Trigonal Zn2SnPbW2O12 from first principles

Zn2SnPbW2O12 was modelled from ZnSnWO6 (P-31c) by replacing 50% of the Sn by Ge in an ordered pattern, then replacing Ge by Pb.

Method
VASP relaxed the cell in PBEsol, with PBE PAW potentials (O, Zn, Sn_d, W_sv, Pb_d), a 520 eV cutoff, Gaussian smearing of 0.02 eV. That geometry also served for G0W0@r2SCAN (VASP).

Computing times, on virtual CPUs of a shared Intel Xeon server
Method | k-points | One run
PBEsol (VASP) | 5×5×3 | not given
r2SCAN (GPAW) | 5×5×3 | 14 min on 8 CPUs
MN15-L (VASP) | 5×5×3 | not given
M11 (VASP) | 3×3×2 | not given
HSE06 (VASP) | 3×3×2 | not given
G0W0@r2SCAN (VASP) | 3×3×2 | not given
evGW0@r2SCAN (VASP) | 3×3×1 | not given
One run is the wall time to compute the 18-atom cell from scratch, at fixed geometry with those k-points, plus any analysis of its bands, orbitals and charges, which differs between methods.

The G0W0@r2SCAN k-mesh misses a band edge, which was reached by a step of 0.14 eV along the PBEsol bands. Spin-orbit coupling is left out of the properties listed below, though the crystal holds Pb and W.

Properties
Property | Method and value
Band gap (eV) | PBEsol gives 1.45, G0W0@r2SCAN gives 2.46
Formation energy (eV/atom) | PBEsol gives −1.694
Volume per atom (Å³) | PBEsol gives 11.58

In PBEsol the gap is indirect; the valence edge is mainly O p and Zn d; the conduction edge is mainly O p, W d and Pb s. The self-consistent evGW0@r2SCAN in the program VASP gives a band gap of 2.61 eV. M11 typically makes a semiconductor's gap 4.2 eV too wide. The hybrid M11 in the program VASP disagrees on the band gap, giving 8.00 eV.

Stability
At 0 K, the machine-learned potential PET-MAD-S 1.6 finds no imaginary vibration in a supercell of 72 atoms.

Structure
The crystal is trigonal (P-3). Its primitive cell in fractional coordinates:
a, b, c = 5.125, 5.125, 9.159 Å; α, β, γ = 90°, 90°, 120°
O 0.0293 0.3493 0.6276
O 0.9707 0.6507 0.3724
O 0.6507 0.68 0.6276
O 0.3493 0.32 0.3724
O 0.32 0.9707 0.6276
O 0.68 0.0293 0.3724
O 0.6376 0.9811 0.8644
O 0.3624 0.0189 0.1356
O 0.3435 0.3624 0.8644
O 0.6565 0.6376 0.1356
O 0.0189 0.6565 0.8644
O 0.9811 0.3435 0.1356
Zn 0.3333 0.6667 0.2659
Zn 0.6667 0.3333 0.7341
Pb 0 0 0
Sn 0 0 0.5
W 0.6667 0.3333 0.2518
W 0.3333 0.6667 0.7482